Crystal record: Hf5Cd3 (P4/mmm)

This crystal was built from Hf5Zn3 (P4/mmm) by replacing Zn by Cd.

Method
Structure relaxed by r2SCAN in the program VASP. Also run on that structure: LDA (Quantum ESPRESSO). Relaxed separately: PBEsol (VASP) and the machine-learned potential PET-OMat-S.

Computing times, on virtual CPUs of a shared Intel Xeon server
Method | k-points | One run
r2SCAN (VASP) | 11×11×3 | not given
r2SCAN (GPAW) | 11×11×3 | 2.2 min on 8 CPUs
PBEsol (VASP) | 11×11×3 | not given
LDA (Quantum ESPRESSO) | 11×11×3 | not given
rSCAN (VASP) | 11×11×3 | not given
PET-OMat-S | n/a | under 1 s on 1 CPU
One run is the wall time to compute the 8-atom cell from scratch, at fixed geometry with those k-points, plus any analysis of its bands, orbitals and charges, which differs between methods.

The cell's proportions changed by 27% as it relaxed. The density of states is a broadened average over interpolated bands, and can be 20% or more from the value at the Fermi level itself.

Structure
data_Hf5Cd3
_symmetry_space_group_name_H-M 'P4/mmm'
_symmetry_Int_Tables_number 123
_cell_length_a 3.083
_cell_length_b 3.083
_cell_length_c 17.944
_cell_angle_alpha 90
_cell_angle_beta 90
_cell_angle_gamma 90
loop_
_atom_site_label
_atom_site_fract_x
_atom_site_fract_y
_atom_site_fract_z
Cd1 0 0 0.5
Cd2 0.5 0.5 0.1216
Hf1 0 0 0
Hf2 0 0 0.2506
Hf3 0.5 0.5 0.369

Stability
At 0 K, PET-OMat-S finds no imaginary vibration in a supercell of 32 atoms.

Properties
Property | Method and value
Formation energy (eV/atom) | r2SCAN gives −0.074, PBEsol gives −0.092, PET-OMat-S gives −0.059
Volume per atom (Å³) | r2SCAN gives 21.32, PBEsol gives 20.72, PET-OMat-S gives 21.78
Bulk modulus (GPa) | PET-OMat-S gives 84
Density of states at E_F (states/eV per atom) | r2SCAN gives 0.60, PBEsol gives 0.72, LDA gives 0.71

It has no band gap in r2SCAN, and the states at the Fermi level are mainly Hf d.